Relaxed structures: RuRhCoAl3

One point defect at a time was put into RuRhCoAl3: Al vacancy (next to 6 Al, 2 Co, 2 Rh and 4 Ru); Al vacancy (next to 2 Co, 4 Rh and 2 Ru); Rh vacancy. The perfect cell has 24 atoms. Its lattice was held, and the atoms relaxed.

A neutral Al vacancy (next to 6 Al, 2 Co, 2 Rh and 4 Ru) in RuRhCoAl3 (Amm2), 24-atom cell, relaxed in PBEsol:
23
Lattice="2.9503 -2.0648 6.1868 -2.9503 2.0648 6.1868 -5.9006 -4.1295 0" pbc="T T T"
Rh -4.423 -4.123 2.044
Rh -1.477 -0.006 2.044
Al -2.95 -2.065 2.061
Ru -4.472 -2.124 4.141
Ru -1.428 -2.005 4.141
Al -2.899 -4.13 4.18
Al -3.002 0 4.18
Al -2.95 -2.065 6.139
Co -4.428 -4.118 6.169
Co -1.461 -4.12 6.213
Al -5.921 -2.093 6.184
Al 0.02 -2.037 6.184
Co -4.44 -0.01 6.213
Co -1.473 -0.011 6.169
Al -2.966 -4.153 8.199
Rh -4.412 -2.058 8.211
Rh -1.488 -2.072 8.211
Al -2.934 0.024 8.199
Al 0 0 8.225
Ru -4.39 -4.178 10.324
Ru -1.511 0.049 10.324
Al -2.95 -2.065 10.38
Al 0 0 12.345

A neutral Al vacancy (next to 2 Co, 4 Rh and 2 Ru) in RuRhCoAl3 (Amm2), 24-atom cell, relaxed in PBEsol:
23
Lattice="2.9503 -2.0648 6.1868 -2.9503 2.0648 6.1868 -5.9006 -4.1295 0" pbc="T T T"
Rh -4.412 -4.161 2.032
Al -2.95 -2.065 2.033
Rh -1.488 0.031 2.032
Ru -4.421 -2.059 4.147
Ru -1.48 -2.071 4.147
Al -2.965 -4.131 4.189
Al -2.936 0.001 4.189
Al 0 0 4.191
Co -4.434 -4.122 6.232
Co -1.449 -4.123 6.194
Al -5.931 -2.092 6.163
Al -2.95 -2.065 6.186
Al 0.03 -2.037 6.163
Co -4.452 -0.006 6.194
Co -1.467 -0.008 6.232
Al -2.921 -4.128 8.213
Rh -4.45 -2.097 8.211
Rh -1.451 -2.032 8.211
Al -2.98 -0.002 8.213
Ru -4.453 -4.124 10.283
Al -2.95 -2.065 10.35
Ru -1.448 -0.006 10.283
Al 0 0 12.361

A neutral Rh vacancy in RuRhCoAl3 (Amm2), 24-atom cell, relaxed in PBEsol:
23
Lattice="2.9503 -2.0648 6.1868 -2.9503 2.0648 6.1868 -5.9006 -4.1295 0" pbc="T T T"
Al -3.003 -2.131 2.029
Rh -1.5 0.005 2.01
Ru -1.475 -2.065 4.082
Al -5.89 -4.13 4.153
Al -2.961 -4.129 4.153
Ru -4.43 -2.064 4.154
Al -2.951 0 4.185
Co -4.425 -4.13 6.214
Co -1.473 -4.11 6.195
Al -8.807 -2.058 6.214
Al -5.945 -2.072 6.214
Al -2.934 -2.071 6.155
Al -0.016 -2.058 6.155
Co -4.425 0 6.249
Co -1.477 -0.02 6.195
Al -2.915 -4.19 8.221
Al -5.935 -4.069 8.221
Rh -4.4 -2.07 8.197
Rh -1.475 -2.065 8.213
Al -2.897 0.066 8.216
Ru -4.425 -4.13 10.323
Ru -1.47 -0.001 10.34
Al -2.95 -2.065 10.372
